Relaxed structures: Ge3N4

Biaxial strain was applied to Ge3N4 in the (111) plane. Positive strain is tensile. The atoms and the rest of the lattice relaxed, so that the only stress is the imposed one.

Ge3N4 (Fd-3m), -1% biaxial strain in the (111) plane, relaxed in LDA (GPAW):
{"group": "R-3m", "cell": {"a": 5.728, "c": 14.228}, "sites": [["Ge", "3b", 0, 0, 0.5], ["Ge", "6c", 0, 0, 0.1255], ["Ge", "9e", 0, 0.5, 0], ["N", "6c", 0, 0, 0.2581], ["N", "18h", 0.0215, 0.5107, 0.2526]]}

Ge3N4 (Fd-3m), +1% biaxial strain in the (111) plane, relaxed in LDA (GPAW):
{"group": "R-3m", "cell": {"a": 5.844, "c": 14.126}, "sites": [["Ge", "3a", 0, 0, 0], ["Ge", "6c", 0, 0, 0.3755], ["Ge", "9d", 0, 0.5, 0.5], ["N", "6c", 0, 0, 0.2418], ["N", "18h", 0.0221, 0.5111, 0.7529]]}

Ge3N4 (Fd-3m), +2% biaxial strain in the (111) plane, relaxed in LDA (GPAW):
{"group": "Cm", "cell": {"a": 9.985, "b": 5.902, "c": 5.799, "beta": 124.06}, "sites": [["Ge", "2a", 0.0009, 0.5, 0.4991], ["Ge", "2a", 0.125, 0, 0.375], ["Ge", "2a", 0.125, 0, 0.875], ["Ge", "2a", 0.2491, 0.5, 0.2509], ["Ge", "4b", 0.375, 0.25, 0.875], ["N", "2a", 0.3667, 0, 0.6333], ["N", "2a", 0.3667, 0, 0.0993], ["N", "2a", 0.3833, 0.5, 0.6507], ["N", "2a", 0.3833, 0.5, 0.1167], ["N", "4b", 0.1163, 0.2331, 0.1168], ["N", "4b", 0.1336, 0.2332, 0.6332]]}

Ge3N4 (Fd-3m), +2% biaxial strain in the (111) plane, other dimensions held, relaxed in LDA (GPAW):
{"group": "R-3m", "cell": {"a": 5.902, "c": 14.173}, "sites": [["Ge", "3a", 0, 0, 0], ["Ge", "6c", 0, 0, 0.3757], ["Ge", "9d", 0, 0.5, 0.5], ["N", "6c", 0, 0, 0.2417], ["N", "18h", 0.0227, 0.5114, 0.753]]}
